Relaxed structures: SrTiO3

In SrTiO3, a fraction x of the Ti atoms was replaced by Sn. Every composition used one cell of 10 atoms with 2 of these sites, and the atoms and the lattice relaxed.

Sr2TiSnO6 (I4/m), relaxed in HSE06 (our DFT code):
{"group": "I4/m", "cell": {"a": 5.587, "c": 8.0}, "sites": [["O", "4e", 0, 0, 0.2559], ["O", "8h", 0.2066, 0.2815, 0.5], ["Sn", "2a", 0, 0, 0], ["Sr", "4d", 0, 0.5, 0.25], ["Ti", "2b", 0, 0, 0.5]]}

Sr2TiSnO6 (I4/m), relaxed in vdW-DF3-opt2 (Quantum ESPRESSO):
{"group": "I4/m", "cell": {"a": 5.603, "c": 8.07}, "sites": [["O", "4e", 0, 0, 0.2562], ["O", "8h", 0.1994, 0.2877, 0.5], ["Sn", "2a", 0, 0, 0], ["Sr", "4d", 0, 0.5, 0.25], ["Ti", "2b", 0, 0, 0.5]]}

SrSnO3 (I4/mcm), unstable to distortion according to a learned potential, relaxed in PBEsol+U (SIESTA):
{"group": "I4/mcm", "cell": {"a": 5.68, "c": 8.343}, "sites": [["O", "4a", 0, 0, 0.25], ["O", "8h", 0.1861, 0.3139, 0.5], ["Sn", "4c", 0, 0, 0], ["Sr", "4b", 0, 0.5, 0.25]]}
